Crystal record: Cs4Mn3ZnF12 (R-3m)

The starting structure is that of Cs4CdNi3F12 (R-3m), with Ni replaced by Mn, and Cd replaced by Zn.

Method
VASP relaxed the atoms and the lattice in PBE+U, with PBE PAW potentials (F, Mn_pv, Zn, Cs_sv), a 520 eV cutoff, Gaussian smearing of 0.05 eV, U = 3.9 eV on Mn d and 4×4×4 k-points along the computed cell's own vectors. r2SCAN was run once at that geometry, with no U, from the same starting spins. The spins are collinear and spin–orbit coupling is left out, so no moment has an orbital part. An atom's moment is the part within a sphere round it, so the atoms' moments needn't add up to the cell's. In a test, such moments on V to Ni lay typically 0.2 to 0.4 μB from measured ordered moments. In a test, a search of spin orders like the one below ended with antiparallel spins for three in four known antiferromagnets, and with parallel ones for seven in eight ferromagnets.

Computing times, on virtual CPUs of a shared server
Method | k-points | Work | Runs | Total CPU time
PBE+U (VASP) | 4×4×4 | 1 cell of 20 atoms, relaxed | 6 | 3.9 h
r2SCAN (VASP) | 4×4×4 | 1 cell of 20 atoms, fixed geometry | 1 | 88 min
A total includes any relaxation, mostly from another method's geometry, and further runs for band edges, spin states, other properties or references, whose cells and meshes can differ.

The PBE+U formation energy is against the pure elements, each relaxed by the same method but with no U on Mn. It includes the fitted corrections of Wang et al. (2021) that the Materials Project uses: −0.462 eV for each F and −1.668 eV for each Mn. In a test on known compounds, such values lay typically 0.05 eV per atom from measured enthalpies, and over 0.18 in one case of ten. It doesn't show whether the crystal is stable against other compounds.

Structure
The crystal is trigonal (R-3m). Its 20-atom cell in fractional coordinates:
a, b, c = 6.314, 6.314, 10.964 Å; α, β, γ = 106.73°, 90°, 120°
F 0.4001 0.8003 0.6377
F 0.8375 0.2376 0.6377
F 0.8005 0.601 0.886
F 0.1995 0.399 0.114
F 0.285 0.0855 0.886
F 0.5999 0.1997 0.3623
F 0.715 0.9145 0.114
F 0.1625 0.7624 0.3623
F 0.5999 0.7624 0.3623
F 0.8005 0.0855 0.886
F 0.1995 0.9145 0.114
F 0.4001 0.2376 0.6377
Mn 0.595 0.19 0.785
Mn 0.405 0.81 0.215
Mn 0.5 0 0.5
Zn 0 0 0
Cs 0.2856 0.5711 0.8567
Cs 0.1277 0.2555 0.3832
Cs 0.7144 0.4289 0.1433
Cs 0.8723 0.7445 0.6168

Spin moments in μB, in the same order of atoms:
PBE+U: 0.00 0.00 0.02 0.02 0.02 0.00 0.02 0.00 0.00 0.02 0.02 0.00 4.67 4.67 −4.65 0.02 0.00 0.00 0.00 0.00
r2SCAN: 0.00 0.00 0.03 0.03 0.03 0.00 0.03 0.00 0.00 0.03 0.03 0.00 4.61 4.61 −4.59 0.02 0.00 0.00 0.00 0.00

Results
Property | Method and value
Net spin moment of the 20-atom cell | PBE+U gives 5.00 μB, r2SCAN gives 5.00 μB
Formation energy | PBE+U gives −2.941 eV/atom
Volume | PBE+U gives 17.85 Å³ per atom

In PBE+U the state given has antiparallel spins that don't cancel, and a gap at the computed k-points. Its spins started with sizes of 5 μB on Mn. The crystal was first relaxed from a start with parallel spins, and two other patterns of signs were then tried at that geometry. The lower lay 8 meV per atom of Mn below the first state, so it was relaxed in its turn and is the one given. The first had parallel spins, with a net moment of 15.00 μB for this cell. So small a difference leaves the true order open. The relaxation kept the symmetry of the atoms and their starting spins. Any distortions of under 0.02 Å were then averaged out.